Relaxed structures: InGaPAs

In InGaPAs, one As atom in 8 (next to 4 Ga) was replaced by Si, Ge or Te. All runs used one cell of 32 atoms, in which the atoms and the lattice relaxed.

InGaPAs (R3m), relaxed in r2SCAN (VASP):
{"group": "R3m", "cell": {"a": 4.088, "c": 40.239}, "sites": [["As", "3a", 0, 0, 0.0615], ["As", "3a", 0, 0, 0.8083], ["Ga", "3a", 0, 0, 0.0004], ["Ga", "3a", 0, 0, 0.7476], ["In", "3a", 0, 0, 0.2525], ["In", "3a", 0, 0, 0.5002], ["P", "3a", 0, 0, 0.3162], ["P", "3a", 0, 0, 0.5634]]}

InGaPAs (R3m), relaxed in PBEsol (Quantum ESPRESSO):
{"group": "R3m", "cell": {"a": 4.076, "c": 40.091}, "sites": [["As", "3a", 0, 0, 0.0613], ["As", "3a", 0, 0, 0.8084], ["Ga", "3a", 0, 0, 0.0001], ["Ga", "3a", 0, 0, 0.7475], ["In", "3a", 0, 0, 0.2526], ["In", "3a", 0, 0, 0.5005], ["P", "3a", 0, 0, 0.3161], ["P", "3a", 0, 0, 0.5635]]}

Si substituting for As (next to 4 Ga) in InGaPAs (R3m), 1 in 8, relaxed in r2SCAN (VASP):
{"group": "R3m", "cell": {"a": 8.141, "c": 40.422}, "sites": [["As", "3a", 0, 0, 0.6923], ["As", "9b", 0.0019, 0.5009, 0.6925], ["As", "9b", 0.1678, 0.3357, 0.7718], ["Ga", "3a", 0, 0, 0.4979], ["Ga", "3a", 0, 0, 0.7532], ["Ga", "9b", 0.0016, 0.5008, 0.4995], ["Ga", "9b", 0.1714, 0.3427, 0.0866], ["In", "3a", 0, 0, 0.2468], ["In", "3a", 0, 0, 0.9987], ["In", "9b", 0.0009, 0.5005, 0.9993], ["In", "9b", 0.1667, 0.3334, 0.5802], ["P", "3a", 0, 0, 0.1837], ["P", "3a", 0, 0, 0.9365], ["P", "9b", 0.0003, 0.5002, 0.1839], ["P", "9b", 0.1667, 0.3334, 0.27], ["Si", "3a", 0, 0, 0.439]]}

Si substituting for As (next to 4 Ga) in InGaPAs (R3m), 1 in 8, relaxed in PBEsol (Quantum ESPRESSO):
{"group": "R3m", "cell": {"a": 8.114, "c": 40.299}, "sites": [["As", "3a", 0, 0, 0.6923], ["As", "9b", 0.0021, 0.501, 0.6925], ["As", "9b", 0.168, 0.3361, 0.7719], ["Ga", "3a", 0, 0, 0.4982], ["Ga", "3a", 0, 0, 0.7534], ["Ga", "9b", 0.0016, 0.5008, 0.4997], ["Ga", "9b", 0.1716, 0.3432, 0.0868], ["In", "3a", 0, 0, 0.2468], ["In", "3a", 0, 0, 0.9984], ["In", "9b", 0.0011, 0.5006, 0.9991], ["In", "9b", 0.1667, 0.3334, 0.5801], ["P", "3a", 0, 0, 0.1837], ["P", "3a", 0, 0, 0.9363], ["P", "9b", 0.0006, 0.5003, 0.184], ["P", "9b", 0.1667, 0.3333, 0.2699], ["Si", "3a", 0, 0, 0.4391]]}

Ge substituting for As (next to 4 Ga) in InGaPAs (R3m), 1 in 8, relaxed in r2SCAN (VASP):
{"group": "R3m", "cell": {"a": 8.161, "c": 40.499}, "sites": [["As", "3a", 0, 0, 0.3078], ["As", "9b", 0.0018, 0.5009, 0.5614], ["As", "9b", 0.1678, 0.3356, 0.6411], ["Ga", "3a", 0, 0, 0.247], ["Ga", "3a", 0, 0, 0.5013], ["Ga", "9b", 0.0055, 0.5027, 0.2472], ["Ga", "9b", 0.1673, 0.3347, 0.8337], ["Ge", "3a", 0, 0, 0.561], ["In", "3a", 0, 0, 0.0015], ["In", "3a", 0, 0, 0.753], ["In", "9b", 0.0002, 0.5001, 0.7529], ["In", "9b", 0.1669, 0.3339, 0.334], ["P", "3a", 0, 0, 0.0636], ["P", "3a", 0, 0, 0.8162], ["P", "9b", 0, 0.5, 0.0633], ["P", "9b", 0.0002, 0.5001, 0.8159]]}

Ge substituting for As (next to 4 Ga) in InGaPAs (R3m), 1 in 8, relaxed in PBEsol (Quantum ESPRESSO):
{"group": "R3m", "cell": {"a": 8.125, "c": 40.333}, "sites": [["As", "3a", 0, 0, 0.8078], ["As", "9b", 0.0022, 0.5011, 0.0614], ["As", "9b", 0.168, 0.336, 0.1411], ["Ga", "3a", 0, 0, 0.0011], ["Ga", "3a", 0, 0, 0.7468], ["Ga", "9b", 0.0059, 0.5029, 0.747], ["Ga", "9b", 0.1674, 0.3347, 0.3335], ["Ge", "3a", 0, 0, 0.0609], ["In", "3a", 0, 0, 0.2531], ["In", "3a", 0, 0, 0.5018], ["In", "9b", 0, 0.5, 0.253], ["In", "9b", 0.1671, 0.3341, 0.8342], ["P", "3a", 0, 0, 0.3162], ["P", "3a", 0, 0, 0.5638], ["P", "9b", 0, 0.5, 0.5634], ["P", "9b", 0.1667, 0.3335, 0.6492]]}

Te substituting for As (next to 4 Ga) in InGaPAs (R3m), 1 in 8, relaxed in r2SCAN (VASP):
{"group": "R3m", "cell": {"a": 8.259, "c": 40.475}, "sites": [["As", "3a", 0, 0, 0.8084], ["As", "9b", 0.1674, 0.3349, 0.1428], ["As", "9b", 0.1679, 0.3359, 0.3942], ["Ga", "3a", 0, 0, 0.748], ["Ga", "3a", 0, 0, 0.995], ["Ga", "9b", 0.003, 0.5015, 0.9994], ["Ga", "9b", 0.18, 0.36, 0.0827], ["In", "3a", 0, 0, 0.2521], ["In", "3a", 0, 0, 0.5016], ["In", "9b", 0.0019, 0.5009, 0.5004], ["In", "9b", 0.1669, 0.3337, 0.5856], ["P", "3a", 0, 0, 0.3156], ["P", "3a", 0, 0, 0.5642], ["P", "9b", 0, 0.5, 0.5634], ["P", "9b", 0.0021, 0.501, 0.3157], ["Te", "3a", 0, 0, 0.0619]]}

Te substituting for As (next to 4 Ga) in InGaPAs (R3m), 1 in 8, relaxed in PBEsol (Quantum ESPRESSO):
{"group": "R3m", "cell": {"a": 8.231, "c": 40.339}, "sites": [["As", "3a", 0, 0, 0.3086], ["As", "9b", 0.1673, 0.3346, 0.6429], ["As", "9b", 0.1682, 0.3365, 0.8941], ["Ga", "3a", 0, 0, 0.2481], ["Ga", "3a", 0, 0, 0.4948], ["Ga", "9b", 0.0027, 0.5014, 0.4991], ["Ga", "9b", 0.1798, 0.3596, 0.5827], ["In", "3a", 0, 0, 0.0018], ["In", "3a", 0, 0, 0.7521], ["In", "9b", 0.0019, 0.5009, 0.0007], ["In", "9b", 0.1669, 0.3337, 0.0856], ["P", "3a", 0, 0, 0.0642], ["P", "3a", 0, 0, 0.8156], ["P", "9b", 0, 0.5, 0.0636], ["P", "9b", 0.0023, 0.5011, 0.8157], ["Te", "3a", 0, 0, 0.5618]]}
